Relaxed structures: CaCuO2

In CaCuO2, every O atom was replaced by S or Se. Each began in the structure of CaCuO2, and the atoms and the lattice relaxed within its symmetry.

CaCuO2 (P4/mmm), relaxed in PBE (Quantum ESPRESSO):
{"group": "P4/mmm", "cell": {"a": 3.877, "c": 3.203}, "sites": [["Ca", "1d", 0.5, 0.5, 0.5], ["Cu", "1a", 0, 0, 0], ["O", "2f", 0, 0.5, 0]]}

CaCuS2 (P4/mmm), relaxed in PBE (Quantum ESPRESSO):
{"group": "P4/mmm", "cell": {"a": 4.614, "c": 3.779}, "sites": [["Ca", "1d", 0.5, 0.5, 0.5], ["Cu", "1a", 0, 0, 0], ["S", "2f", 0, 0.5, 0]]}

CaCuSe2 (P4/mmm), unstable to distortion according to a learned potential, relaxed in PBEsol (GPAW):
{"group": "P4/mmm", "cell": {"a": 4.799, "c": 3.876}, "sites": [["Ca", "1d", 0.5, 0.5, 0.5], ["Cu", "1a", 0, 0, 0], ["Se", "2f", 0, 0.5, 0]]}
